Magnetic moments of Dy3Ni7B2 (P63/mmc)

The starting structure is Materials Project mp-18399.

Method
VASP relaxed the atoms and the lattice in PBE, with PBE PAW potentials (B, Ni_pv, Dy_3), a 520 eV cutoff, Gaussian smearing of 0.1 eV and 6×6×2 k-points along the computed cell's own vectors. The spins are collinear and spin–orbit coupling is left out, so no moment has an orbital part. An atom's moment is the part within a sphere round it, so the atoms' moments needn't add up to the cell's.

Computing times, on virtual CPUs of a shared Intel Xeon server
Method | k-points | Work | Runs | Total CPU time
PBE (VASP) | 6×6×2 | 1 cell of 24 atoms, relaxed | 4 | 5.2 h
A total includes any relaxation, mostly from another method's geometry, and further runs for band edges, spin states, other properties or references, whose cells and meshes can differ.

The 4f electrons of Dy are frozen in the core, as in Dy³⁺, so no computed moment includes theirs. By Hund's rules the free ion has 10 μB, from spin and orbit together, and a crystal's field can lower that. The PBE formation energy is against the pure elements, each relaxed by the same method, and has no fitted corrections. In a test on known compounds, such values lay typically 0.05 eV per atom from measured enthalpies, and over 0.18 in one case of ten. It doesn't show whether the crystal is stable against other compounds.

Results
Net spin moment of the 24-atom cell, without the 4f electrons of Dy: PBE gives 0.00 μB
Formation energy: PBE gives −0.514 eV/atom
Volume: PBE gives 13.23 Å³ per atom

In PBE the state given has no atom with a moment of 0.1 μB or more, and no gap or one of under 0.1 eV. Its spins started with sizes of 1.5 μB on Ni. The crystal was first relaxed from a start with parallel spins, and two other patterns of signs were then tried at that geometry. Both ended with much the same moments as the first. An order that wasn't tried may lie lower. The relaxation kept the symmetry of the atoms and their starting spins. Any distortions of under 0.02 Å were then averaged out.

Structure
The crystal is hexagonal (P63/mmc). Its 24-atom cell in JSON:
{"lattice_angstrom": [[5.0684, 0.0, 0.0], [-2.5342, 4.3894, 0.0], [0.0, 0.0, 14.2677]], "species": ["B", "B", "B", "B", "Ni", "Ni", "Ni", "Ni", "Ni", "Ni", "Ni", "Ni", "Ni", "Ni", "Ni", "Ni", "Ni", "Ni", "Dy", "Dy", "Dy", "Dy", "Dy", "Dy"], "fractional": [[0.3333, 0.6667, 0.75], [0.6667, 0.3333, 0.25], [0.0, 0.0, 0.25], [0.0, 0.0, 0.75], [0.6689, 0.8344, 0.8509], [0.1656, 0.8344, 0.8509], [0.0, 0.0, 0.5], [0.0, 0.0, 0.0], [0.1656, 0.3311, 0.6491], [0.8344, 0.1656, 0.1491], [0.3311, 0.1656, 0.1491], [0.6689, 0.8344, 0.6491], [0.1656, 0.8344, 0.6491], [0.8344, 0.1656, 0.3509], [0.3311, 0.1656, 0.3509], [0.8344, 0.6689, 0.1491], [0.8344, 0.6689, 0.3509], [0.1656, 0.3311, 0.8509], [0.6667, 0.3333, 0.968], [0.3333, 0.6667, 0.468], [0.3333, 0.6667, 0.032], [0.6667, 0.3333, 0.532], [0.3333, 0.6667, 0.25], [0.6667, 0.3333, 0.75]]}

Spin moments in μB, without the 4f electrons of Dy, in the same order of atoms:
PBE: 0.00 0.00 0.00 0.00 0.00 0.00 0.00 0.00 0.00 0.00 0.00 0.00 0.00 0.00 0.00 0.00 0.00 0.00 0.00 0.00 0.00 0.00 0.00 0.00

Experiment
The measured lattice constant a is 5.078 Å (Crystallography Open Database entry 1510663, 1980), while PBE gives 5.068 Å. The measured lattice constant c is 14.331 Å (Crystallography Open Database entry 1510663, 1980), while PBE gives 14.268 Å.